SrHgF4 (P4/nmm)

This crystal was derived from SrF2 (Fm-3m) by making a 2 + 2 superlattice of Sr and Hg (001) planes.

Structure relaxed by HSE06 in the program VASP. Relaxed separately: r2SCAN (VASP) and the machine-learned potential SevenNet-l3i5.

Computing times, on virtual CPUs of a shared AMD EPYC server
Method | k-points | One run
HSE06 (VASP) | 5×5×2 | 12 min on 16 CPUs
r2SCAN (VASP) | 7×7×2 | 4.8 min on 1 CPU
HLE17 (VASP) | 7×7×2 | 6.5 min on 1 CPU
Hartree-Fock (VASP) | 4×4×1 | 6.4 min on 4 CPUs
SevenNet-l3i5 | n/a | under 1 s on 1 CPU
One run is the wall time to compute the 12-atom cell from scratch, at fixed geometry with those k-points, plus any analysis of its bands, orbitals and charges, which differs between methods. Semilocal runs correct the energies, forces and stresses of HSE06 (VASP) for a coarse k-mesh, and a single run's time leaves them out.

A machine-learned potential finds that this structure, once disturbed, distorts and gains at least 7 meV per atom. Spin-orbit coupling is left out of the properties listed below, though the crystal holds Hg.

The crystal is tetragonal (P4/nmm). Its primitive cell in POSCAR format:
SrHgF4
1.0
4.0292 0 0
0 4.0292 0
0 0 11.3805
F Hg Sr
8 2 2
Direct
0.5 0 0.125
0.5 0 0.625
0 0.5 0.3666
0 0.5 0.8834
0 0.5 0.125
0 0.5 0.625
0.5 0 0.3666
0.5 0 0.8834
0 0 0.0051
0.5 0.5 0.2449
0 0 0.4952
0.5 0.5 0.7548

At 0 K, PBEsol in the program GPAW finds no imaginary vibration at the zone centre, though PBEsol in the program VASP finds a vibration that is very soft or unstable.

Property | HSE06 | r2SCAN | SevenNet-l3i5
Band gap (eV) | 3.84 | 2.51 | n/a
Formation energy (eV/atom) | −2.786 | −2.927 | −2.722
Volume per atom (Å³) | 15.40 | 15.26 | 15.90
Bulk modulus (GPa) | n/a | n/a | 85
Harmonic-mean electron mass (m_e) | n/a | 0.583 | n/a

In HSE06 the conduction edge is mainly Hg s. Hartree-Fock typically makes a semiconductor's gap 5.9 eV too wide. Hartree-Fock in the program VASP disagrees on the band gap, giving 13.47 eV. HLE17 in the program VASP disagrees on the harmonic-mean electron mass, giving 0.772 m_e.